Relaxed structures: SnSi2

In SnSi2, every Sn atom was replaced by C, Ge or Pb. Each began in the structure of SnSi2, and the atoms and the lattice relaxed within its symmetry.

SnSi2 (P3m1), unstable to distortion according to a learned potential, relaxed in r2SCAN (VASP):
{"group": "P3m1", "cell": {"a": 4.073, "c": 20.48}, "sites": [["Si", "1a", 0, 0, 0.5314], ["Si", "1a", 0, 0, 0.6476], ["Si", "1a", 0, 0, 0.8323], ["Si", "1c", "2/3", "1/3", 0.0069], ["Si", "1c", "2/3", "1/3", 0.381], ["Si", "1c", "2/3", "1/3", 0.4966], ["Si", "1c", "2/3", "1/3", 0.6819], ["Si", "1c", "2/3", "1/3", 0.7982], ["Sn", "1a", 0, 0, 0.1976], ["Sn", "1a", 0, 0, 0.3344], ["Sn", "1a", 0, 0, 0.9599], ["Sn", "1c", "2/3", "1/3", 0.1322]]}

SnSi2 (P3m1), unstable to distortion according to a learned potential, relaxed in LDA (GPAW):
{"group": "P3m1", "cell": {"a": 4.03, "c": 20.244}, "sites": [["Si", "1a", 0, 0, 0.5313], ["Si", "1a", 0, 0, 0.648], ["Si", "1a", 0, 0, 0.832], ["Si", "1c", "2/3", "1/3", 0.0069], ["Si", "1c", "2/3", "1/3", 0.3808], ["Si", "1c", "2/3", "1/3", 0.4971], ["Si", "1c", "2/3", "1/3", 0.6817], ["Si", "1c", "2/3", "1/3", 0.7984], ["Sn", "1a", 0, 0, 0.198], ["Sn", "1a", 0, 0, 0.3341], ["Sn", "1a", 0, 0, 0.9596], ["Sn", "1c", "2/3", "1/3", 0.1322]]}

CSi2 (P3m1), unstable to distortion according to a learned potential, relaxed in r2SCAN (VASP):
{"group": "P3m1", "cell": {"a": 2.862, "c": 20.693}, "sites": [["C", "1a", 0, 0, 0.0291], ["C", "1a", 0, 0, 0.1802], ["C", "1a", 0, 0, 0.2557], ["C", "1c", "2/3", "1/3", 0.1544], ["Si", "1a", 0, 0, 0.5015], ["Si", "1a", 0, 0, 0.6239], ["Si", "1a", 0, 0, 0.9383], ["Si", "1c", "2/3", "1/3", 0.0622], ["Si", "1c", "2/3", "1/3", 0.2905], ["Si", "1c", "2/3", "1/3", 0.4046], ["Si", "1c", "2/3", "1/3", 0.7195], ["Si", "1c", "2/3", "1/3", 0.8401]]}

CSi2 (P3m1), unstable to distortion according to a learned potential, relaxed in LDA (GPAW):
{"group": "P3m1", "cell": {"a": 2.84, "c": 20.627}, "sites": [["C", "1a", 0, 0, 0.0286], ["C", "1a", 0, 0, 0.1799], ["C", "1a", 0, 0, 0.2546], ["C", "1c", "2/3", "1/3", 0.1548], ["Si", "1a", 0, 0, 0.5029], ["Si", "1a", 0, 0, 0.6238], ["Si", "1a", 0, 0, 0.9382], ["Si", "1c", "2/3", "1/3", 0.0627], ["Si", "1c", "2/3", "1/3", 0.2906], ["Si", "1c", "2/3", "1/3", 0.4047], ["Si", "1c", "2/3", "1/3", 0.7197], ["Si", "1c", "2/3", "1/3", 0.8395]]}

GeSi2 (P3m1), relaxed in r2SCAN (VASP):
{"group": "P3m1", "cell": {"a": 3.88, "c": 19.254}, "sites": [["Ge", "1a", 0, 0, 0.189], ["Ge", "1a", 0, 0, 0.3166], ["Ge", "1a", 0, 0, 0.9758], ["Ge", "1c", "2/3", "1/3", 0.1434], ["Si", "1a", 0, 0, 0.5227], ["Si", "1a", 0, 0, 0.646], ["Si", "1a", 0, 0, 0.8502], ["Si", "1c", "2/3", "1/3", 0.0184], ["Si", "1c", "2/3", "1/3", 0.3592], ["Si", "1c", "2/3", "1/3", 0.4822], ["Si", "1c", "2/3", "1/3", 0.6866], ["Si", "1c", "2/3", "1/3", 0.8099]]}

PbSi2 (P3m1), unstable to distortion according to a learned potential, relaxed in r2SCAN (VASP):
{"group": "P3m1", "cell": {"a": 3.867, "c": 23.93}, "sites": [["Pb", "1a", 0, 0, 0.2299], ["Pb", "1a", 0, 0, 0.3592], ["Pb", "1a", 0, 0, 0.9247], ["Pb", "1c", "2/3", "1/3", 0.0963], ["Si", "1a", 0, 0, 0.5493], ["Si", "1a", 0, 0, 0.6485], ["Si", "1a", 0, 0, 0.8127], ["Si", "1c", "2/3", "1/3", 0.4189], ["Si", "1c", "2/3", "1/3", 0.5164], ["Si", "1c", "2/3", "1/3", 0.6814], ["Si", "1c", "2/3", "1/3", 0.7808], ["Si", "1c", "2/3", "1/3", 0.9821]]}

PbSi2 (P3m1), unstable to distortion according to a learned potential, relaxed in LDA (GPAW):
{"group": "P3m1", "cell": {"a": 3.813, "c": 23.416}, "sites": [["Pb", "1a", 0, 0, 0.2177], ["Pb", "1a", 0, 0, 0.3516], ["Pb", "1a", 0, 0, 0.929], ["Pb", "1c", "2/3", "1/3", 0.1059], ["Si", "1a", 0, 0, 0.5478], ["Si", "1a", 0, 0, 0.6485], ["Si", "1a", 0, 0, 0.816], ["Si", "1c", "2/3", "1/3", 0.4149], ["Si", "1c", "2/3", "1/3", 0.514], ["Si", "1c", "2/3", "1/3", 0.6823], ["Si", "1c", "2/3", "1/3", 0.7831], ["Si", "1c", "2/3", "1/3", 0.9892]]}

PbSi2 (P3m1), held on the lattice of SnSi2, relaxed in r2SCAN (VASP):
{"group": "P3m1", "cell": {"a": 4.072, "c": 20.481}, "sites": [["Pb", "1a", 0, 0, 0.2038], ["Pb", "1a", 0, 0, 0.3443], ["Pb", "1a", 0, 0, 0.9503], ["Pb", "1c", "2/3", "1/3", 0.1238], ["Si", "1a", 0, 0, 0.5358], ["Si", "1a", 0, 0, 0.6497], ["Si", "1a", 0, 0, 0.8229], ["Si", "1c", "2/3", "1/3", 0.3918], ["Si", "1c", "2/3", "1/3", 0.5047], ["Si", "1c", "2/3", "1/3", 0.6801], ["Si", "1c", "2/3", "1/3", 0.794], ["Si", "1c", "2/3", "1/3", 0.9988]]}

PbSi2 (P3m1), held on the lattice of SnSi2, relaxed in LDA (GPAW):
{"group": "P3m1", "cell": {"a": 4.03, "c": 20.244}, "sites": [["Pb", "1a", 0, 0, 0.2041], ["Pb", "1a", 0, 0, 0.3439], ["Pb", "1a", 0, 0, 0.9497], ["Pb", "1c", "2/3", "1/3", 0.124], ["Si", "1a", 0, 0, 0.5357], ["Si", "1a", 0, 0, 0.6504], ["Si", "1a", 0, 0, 0.822], ["Si", "1c", "2/3", "1/3", 0.392], ["Si", "1c", "2/3", "1/3", 0.5057], ["Si", "1c", "2/3", "1/3", 0.6795], ["Si", "1c", "2/3", "1/3", 0.7942], ["Si", "1c", "2/3", "1/3", 0.9988]]}
